Relaxed structures: Mg3GaAlN4

One point defect at a time was put into Mg3GaAlN4: Mg vacancy (site 3 of 3); Ga-on-Al antisite. The perfect cell has 36 atoms. Its lattice was held, and the atoms relaxed.

Mg3GaAlN4 (Cc), relaxed in r2SCAN:
{"group": "Cc", "cell": {"a": 9.996, "b": 7.23, "c": 5.5, "beta": 90.44}, "sites": [["Al", "4a", 0.3107, 0.1238, 0.3922], ["Ga", "4a", 0.1889, 0.3736, 0.6098], ["Mg", "4a", 0.1131, 0.1239, 0.036], ["Mg", "4a", 0.3892, 0.3762, 0.9659], ["Mg", "4a", 0.4998, 0.0974, 0.75], ["N", "4a", 0.1196, 0.1572, 0.4262], ["N", "4a", 0.1364, 0.4036, 0.9393], ["N", "4a", 0.3585, 0.0916, 0.0669], ["N", "4a", 0.3838, 0.3354, 0.5637]]}

A neutral Mg vacancy (site 3 of 3) in Mg3GaAlN4 (Cc), 36-atom cell, spin-polarized, relaxed in r2SCAN:
35
Lattice="0 -7.2303 0 4.9616 3.6152 5.4946 -5.0339 -3.6152 5.5058" pbc="T T T"
Mg 0.066 -2.931 1.324
Ga -1.794 -4.554 2.212
N 1.496 -4.27 2.275
N 1.075 -1.204 2.437
Mg -1.1 -0.881 2.477
N -1.398 -2.855 2.998
N -1.263 -6.171 3.111
Mg 0.878 -6.069 3.09
Al 1.705 -2.798 3.402
Ga -1.743 -2.777 4.843
Ga 3.105 0.888 4.924
N -3.769 -9.668 5.067
N -3.642 -6.569 5.102
Mg -1.004 -6.166 5.214
N 1.177 -6.133 5.214
N 1.42 -2.897 5.223
Mg 3.715 -2.735 5.299
Mg -3.891 -4.471 5.677
Mg 1.042 -0.905 5.745
N -1.498 -4.313 5.943
N -1.167 -1.136 5.865
N 3.691 -0.722 5.864
N 3.736 2.485 5.872
Al -3.061 -8.139 5.997
Al 1.762 -4.537 6.039
Mg -0.081 -2.929 6.895
Ga -2.04 -4.518 7.756
N 1.298 -4.312 7.859
N 1.161 -1.179 7.914
Mg -1.274 -8.097 8.046
Mg 1.049 -6.364 8.425
N -1.368 -2.914 8.626
N -1.32 -6.091 8.705
Al 1.816 -2.744 8.818
Mg -0.055 -4.38 9.621

A neutral Mg vacancy (site 3 of 3) in Mg3GaAlN4 (Cc), 36-atom cell, spin-polarized, relaxed in PBEsol:
35
Lattice="0 -7.2532 0 4.959 3.6266 5.4874 -5.0378 -3.6266 5.5045" pbc="T T T"
Mg 0.056 -2.941 1.337
Ga -1.797 -4.572 2.214
N 1.498 -4.285 2.281
N 1.067 -1.2 2.447
Mg -1.112 -0.889 2.491
N -1.439 -2.861 2.978
N -1.27 -6.193 3.108
Mg 0.878 -6.094 3.078
Al 1.694 -2.804 3.407
Ga -1.729 -2.788 4.829
Ga 3.109 0.892 4.916
N -3.781 -9.701 5.072
N -3.655 -6.588 5.109
Mg -1.01 -6.188 5.216
N 1.177 -6.155 5.207
N 1.414 -2.902 5.231
Mg 3.718 -2.748 5.306
Mg -3.898 -4.486 5.665
Mg 1.041 -0.907 5.729
N -1.167 -1.138 5.849
N -1.504 -4.326 5.935
N 3.688 -0.729 5.853
N 3.735 2.49 5.863
Al -3.067 -8.171 5.999
Al 1.754 -4.552 6.033
Mg -0.086 -2.934 6.887
Ga -2.052 -4.531 7.748
N 1.281 -4.323 7.855
N 1.14 -1.186 7.904
Mg -1.245 -8.105 8.05
Mg 1.141 -6.379 8.406
N -1.372 -2.918 8.614
N -1.337 -6.099 8.704
Al 1.796 -2.749 8.812
Mg -0.062 -4.416 9.603

A neutral Ga-on-Al antisite in Mg3GaAlN4 (Cc), 36-atom cell, relaxed in r2SCAN:
36
Lattice="0 -7.2303 0 4.9616 3.6152 5.4946 -5.0339 -3.6152 5.5058" pbc="T T T"
Mg -0.003 -2.91 1.366
Ga -1.894 -4.531 2.15
N 1.366 -4.318 2.36
N 1.125 -1.151 2.353
Mg -1.148 -0.893 2.545
Mg 1.071 -6.338 2.941
N -1.373 -2.917 3.083
N -1.216 -6.094 3.162
Ga 1.851 -2.718 3.357
Mg -0.027 -4.322 4.131
Ga -1.912 -2.699 4.898
Ga 3.074 0.91 4.886
N -3.863 -9.656 5.146
N -3.617 -6.57 5.138
N 1.126 -6.042 5.151
N 1.361 -2.948 5.192
Mg -1.166 -6.335 5.31
Mg 3.835 -2.718 5.294
Mg -3.927 -4.51 5.67
Mg 1.068 -0.889 5.713
N -1.402 -4.312 5.831
N 3.589 -0.7 5.825
N -1.232 -1.135 5.913
N 3.759 2.479 5.888
Al -3.145 -8.131 6.087
Al 1.853 -4.521 6.101
Mg -0.045 -2.914 6.885
Ga -1.945 -4.525 7.642
N 1.371 -4.28 7.887
N 1.116 -1.188 7.912
Mg -1.179 -0.891 8.057
Mg 1.067 -6.335 8.442
N -1.201 -6.079 8.641
N -1.416 -2.92 8.584
Al 1.839 -2.722 8.844
Mg -0.059 -4.321 9.618

A neutral Ga-on-Al antisite in Mg3GaAlN4 (Cc), 36-atom cell, relaxed in PBEsol:
36
Lattice="0 -7.2532 0 4.959 3.6266 5.4874 -5.0378 -3.6266 5.5045" pbc="T T T"
Mg -0.002 -2.916 1.365
Ga -1.897 -4.545 2.146
N 1.368 -4.332 2.367
N 1.118 -1.157 2.356
Mg -1.15 -0.896 2.557
Mg 1.069 -6.358 2.923
N -1.377 -2.924 3.076
N -1.212 -6.112 3.156
Ga 1.851 -2.723 3.357
Mg -0.028 -4.338 4.125
Ga -1.918 -2.708 4.892
Ga 3.07 0.912 4.878
N -3.872 -9.688 5.149
N -3.617 -6.589 5.145
N 1.118 -6.061 5.151
N 1.363 -2.955 5.194
Mg -1.169 -6.355 5.319
Mg 3.833 -2.727 5.3
Mg -3.935 -4.525 5.652
Mg 1.062 -0.891 5.693
N -1.405 -4.326 5.822
N 3.587 -0.703 5.814
N -1.23 -1.141 5.904
N 3.761 2.484 5.876
Al -3.149 -8.16 6.089
Al 1.85 -4.538 6.099
Mg -0.05 -2.92 6.879
Ga -1.952 -4.54 7.633
N 1.368 -4.295 7.889
N 1.106 -1.191 7.911
Mg -1.185 -0.893 8.064
Mg 1.059 -6.356 8.418
N -1.202 -6.096 8.629
N -1.422 -2.928 8.573
Al 1.835 -2.727 8.84
Mg -0.064 -4.337 9.61
